Relaxed structures: Zr2VAl3

One point defect at a time was put into Zr2VAl3: Al vacancy; Zr-on-V antisite; Zr vacancy. The perfect cell has 24 atoms. Its lattice was held, and the atoms relaxed.

Zr2VAl3 (R-3m), relaxed in PBEsol (VASP):
{"group": "R-3m", "cell": {"a": 5.28, "c": 12.875}, "sites": [["Al", "9d", 0, 0.5, 0.5], ["V", "3a", 0, 0, 0], ["Zr", "6c", 0, 0, 0.3711]]}

Zr2VAl3 (R-3m), relaxed in LDA (our DFT code):
{"group": "R-3m", "cell": {"a": 5.233, "c": 12.758}, "sites": [["Al", "9d", 0, 0.5, 0.5], ["V", "3a", 0, 0, 0], ["Zr", "6c", 0, 0, 0.371]]}

A neutral Al vacancy in Zr2VAl3 (R-3m), 24-atom cell, relaxed in PBEsol (VASP):
{"group": "C2/m", "cell": {"a": 10.528, "b": 10.561, "c": 7.456, "beta": 90.25}, "sites": [["Al", "2a", 0, 0, 0], ["Al", "4f", 0.25, 0.25, 0.5], ["Al", "8j", 0.1154, 0.3765, 0.7597], ["Al", "8j", 0.1253, 0.1249, 0.7487], ["V", "4h", 0, 0.2541, 0.5], ["V", "4i", 0.2462, 0, 0.0086], ["Zr", "4i", 0.1218, 0.5, 0.3775], ["Zr", "4i", 0.1234, 0, 0.3687], ["Zr", "8j", 0.1317, 0.2434, 0.1286]]}

A neutral Al vacancy in Zr2VAl3 (R-3m), 24-atom cell, relaxed in LDA (our DFT code):
{"group": "C2/m", "cell": {"a": 10.434, "b": 10.467, "c": 7.389, "beta": 90.26}, "sites": [["Al", "2a", 0, 0, 0], ["Al", "4f", 0.25, 0.25, 0.5], ["Al", "8j", 0.1155, 0.3765, 0.76], ["Al", "8j", 0.1252, 0.1249, 0.7485], ["V", "4h", 0, 0.2548, 0.5], ["V", "4i", 0.2457, 0, 0.009], ["Zr", "4i", 0.1217, 0.5, 0.3772], ["Zr", "4i", 0.1235, 0, 0.3686], ["Zr", "8j", 0.1319, 0.2434, 0.1287]]}

A neutral Al vacancy in Zr2VAl3 (R-3m), 24-atom cell, relaxed in r2SCAN (our DFT code):
{"group": "C2/m", "cell": {"a": 10.602, "b": 10.619, "c": 7.503, "beta": 90.13}, "sites": [["Al", "2a", 0, 0, 0], ["Al", "4f", 0.25, 0.25, 0.5], ["Al", "8j", 0.1171, 0.3763, 0.7568], ["Al", "8j", 0.1257, 0.1248, 0.7492], ["V", "4h", 0, 0.2535, 0.5], ["V", "4i", 0.2462, 0, 0.0101], ["Zr", "4i", 0.1221, 0.5, 0.378], ["Zr", "4i", 0.1232, 0, 0.3692], ["Zr", "8j", 0.131, 0.2431, 0.1281]]}

A neutral Zr-on-V antisite in Zr2VAl3 (R-3m), 24-atom cell, relaxed in PBEsol (VASP):
{"group": "R-3m", "cell": {"a": 10.561, "c": 12.875}, "sites": [["Al", "18g", 0, 0.2497, 0.5], ["Al", "18h", 0.0846, 0.1692, 0.1743], ["V", "9e", 0, 0.5, 0], ["Zr", "3a", 0, 0, 0], ["Zr", "6c", 0, 0, 0.3733], ["Zr", "18h", 0.0036, 0.5018, 0.3707]]}

A neutral Zr-on-V antisite in Zr2VAl3 (R-3m), 24-atom cell, relaxed in LDA (our DFT code):
{"group": "R-3m", "cell": {"a": 10.467, "c": 12.758}, "sites": [["Al", "18g", 0, 0.2498, 0.5], ["Al", "18h", 0.0846, 0.1692, 0.1746], ["V", "9e", 0, 0.5, 0], ["Zr", "3a", 0, 0, 0], ["Zr", "6c", 0, 0, 0.3734], ["Zr", "18h", 0.0035, 0.5018, 0.3706]]}

A neutral Zr-on-V antisite in Zr2VAl3 (R-3m), 24-atom cell, relaxed in r2SCAN (our DFT code):
{"group": "R-3m", "cell": {"a": 10.619, "c": 12.973}, "sites": [["Al", "18g", 0, 0.2493, 0.5], ["Al", "18h", 0.0849, 0.1698, 0.1739], ["V", "9e", 0, 0.5, 0], ["Zr", "3a", 0, 0, 0], ["Zr", "6c", 0, 0, 0.3734], ["Zr", "18h", 0.0041, 0.502, 0.3713]]}

A neutral Zr vacancy in Zr2VAl3 (R-3m), 24-atom cell, spin-polarized, relaxed in PBEsol (VASP):
{"group": "R3m", "cell": {"a": 10.561, "c": 12.875}, "sites": [["Al", "9b", 0.0821, 0.1643, 0.1634], ["Al", "9b", 0.1678, 0.0839, 0.833], ["Al", "18c", 0.0795, 0.4112, 0.1675], ["V", "3a", 0, 0, 0.9982], ["V", "9b", 0.0155, 0.5078, 0.0006], ["Zr", "3a", 0, 0, 0.3795], ["Zr", "9b", 0.0099, 0.505, 0.3699], ["Zr", "9b", 0.167, 0.3341, 0.9625]]}

A neutral Zr vacancy in Zr2VAl3 (R-3m), 24-atom cell, spin-polarized, relaxed in LDA (our DFT code) (doubtful):
{"group": "R3m", "cell": {"a": 10.467, "c": 12.758}, "sites": [["Al", "9b", 0.0821, 0.1643, 0.1633], ["Al", "9b", 0.168, 0.084, 0.8327], ["Al", "18c", 0.0799, 0.4115, 0.1677], ["V", "3a", 0, 0, 0.9979], ["V", "9b", 0.0161, 0.5081, 0.0007], ["Zr", "3a", 0, 0, 0.3785], ["Zr", "9b", 0.0102, 0.5051, 0.37], ["Zr", "9b", 0.1671, 0.3341, 0.9627]]}

A neutral Zr vacancy in Zr2VAl3 (R-3m), 24-atom cell, spin-polarized, relaxed in r2SCAN (our DFT code) (doubtful):
{"group": "R3m", "cell": {"a": 10.619, "c": 12.973}, "sites": [["Al", "9b", 0.0823, 0.1646, 0.1638], ["Al", "9b", 0.1668, 0.0834, 0.8363], ["Al", "18c", 0.077, 0.4088, 0.1655], ["V", "3a", 0, 0, 0.9997], ["V", "9b", 0.0085, 0.5043, 0.9997], ["Zr", "3a", 0, 0, 0.3858], ["Zr", "9b", 0.0069, 0.5034, 0.3702], ["Zr", "9b", 0.1669, 0.3338, 0.9608]]}
